RuRhAg2 (Cmmm)

RuRhAg2 was modelled from RuRhCu2 (Cmmm; itself made from Rh by substitution) by replacing Cu by Ag.

VASP relaxed the cell in PBEsol, with PBE PAW potentials (Ru_pv, Rh_pv, Ag), a 500 eV cutoff, Gaussian smearing of 0.1 eV. A copy was also relaxed with the machine-learned potential PET-OMat-S and rSCAN (GPAW).

Computing times, on virtual CPUs of a shared server
Method | k-points | One run
PBEsol (VASP) | 8×8×14 | not given
rSCAN (GPAW) | 8×8×14 | 7.6 min on 8 CPUs
PET-OMat-S | n/a | under 1 s on 1 CPU
One run is the wall time to compute the 4-atom cell from scratch, at fixed geometry with those k-points, plus any analysis of its bands, orbitals and charges, which differs between methods.

The density of states is a broadened average over interpolated bands, and can be 20% or more from the value at the Fermi level itself. Bulk RuRhAg2 was computed with parallel spins. At its relaxed geometry under PBEsol, the lower of two antiparallel starts ends within 15 meV per magnetic atom, so the true order is left open.

Formation energy (eV/atom): PBEsol gives 0.521, PET-OMat-S gives 0.509
Spin moment per atom (μB): PBEsol gives 0.22, rSCAN gives 0.70
Volume per atom (Å³): PBEsol gives 14.99, PET-OMat-S gives 15.87
Bulk modulus (GPa): PET-OMat-S gives 135
Density of states at E_F (states/eV per atom): PBEsol gives 1.37, rSCAN gives 0.85

It has no band gap in PBEsol, and the states at the Fermi level are mainly Ru d and Rh d. With 11×11×18 k-points in place of 8×8×14, PBEsol gives a spin moment per atom of 0.18 μB.

At 0 K, PET-OMat-S finds it unstable, with imaginary vibration at the zone centre (down to 41i cm⁻¹). In PBEsol it is unstable against its elements.

data_RuRhAg2
_symmetry_space_group_name_H-M 'Cmmm'
_symmetry_Int_Tables_number 65
_cell_length_a 5.319
_cell_length_b 8.543
_cell_length_c 2.64
_cell_angle_alpha 90
_cell_angle_beta 90
_cell_angle_gamma 90
loop_
_atom_site_label
_atom_site_fract_x
_atom_site_fract_y
_atom_site_fract_z
Ag1 0.25 0.25 0
Ru1 0 0.5 0.5
Rh1 0 0 0.5